Computed properties of Co4CuNi3P4 (I-42m)

Co4CuNi3P4 was derived from RhNiP (P4/nmm) by replacing Rh by Co, then replacing 25% of the Ni by Cu in an ordered pattern.

Method
r2SCAN: meta-GGA DFT (VASP), gave the structure
PBEsol: plane-wave DFT (VASP), relaxed for itself
PET-OMat-S: machine-learned potential, relaxed for itself

Computing times, on virtual CPUs of a shared Intel Xeon server
Method | k-points | One run
r2SCAN (VASP) | 7×7×7 | not given
r2SCAN (GPAW) | 7×7×7 | 11 min on 8 CPUs
PBEsol (VASP) | 7×7×7 | not given
PET-OMat-S | n/a | under 1 s on 1 CPU
One run is the wall time to compute the 12-atom cell from scratch, at fixed geometry with those k-points, plus any analysis of its bands, orbitals and charges, which differs between methods.

The properties listed below are for a state with no moment on Co or Ni. The formation energy's elemental references include orthorhombic P. The density of states is a broadened average over interpolated bands, and can be 20% or more from the value at the Fermi level itself.

Structure
The crystal is tetragonal (I-42m). Its primitive cell in fractional coordinates:
a, b, c = 4.748, 4.748, 6.659 Å; α, β, γ = 110.89°, 110.89°, 90°
P 0.1254 0.1254 0.7319
P 0.6065 0.6065 0.7319
P 0.3935 0.8746 0.2681
P 0.8746 0.3935 0.2681
Cu 0 0 0
Ni 0.5 0.5 0
Ni 0 0.5 0
Ni 0.5 0 0
Co 0.9367 0.9367 0.3675
Co 0.4308 0.4308 0.3675
Co 0.5692 0.0633 0.6325
Co 0.0633 0.5692 0.6325

Stability
At 0 K, PET-OMat-S finds no imaginary vibration in a supercell of 48 atoms.

Properties
Property | Method and value
Formation energy (eV/atom) | r2SCAN gives −0.358, PBEsol gives −0.494, PET-OMat-S gives −0.392
Volume per atom (Å³) | r2SCAN gives 10.80, PBEsol gives 10.67, PET-OMat-S gives 11.04
Bulk modulus (GPa) | PET-OMat-S gives 196
Density of states within 0.4 eV of E_F (states/eV per atom) | r2SCAN gives 0.39, PBEsol gives 0.42

It has no band gap in r2SCAN, and the states at the Fermi level are mainly Co d and Ni d.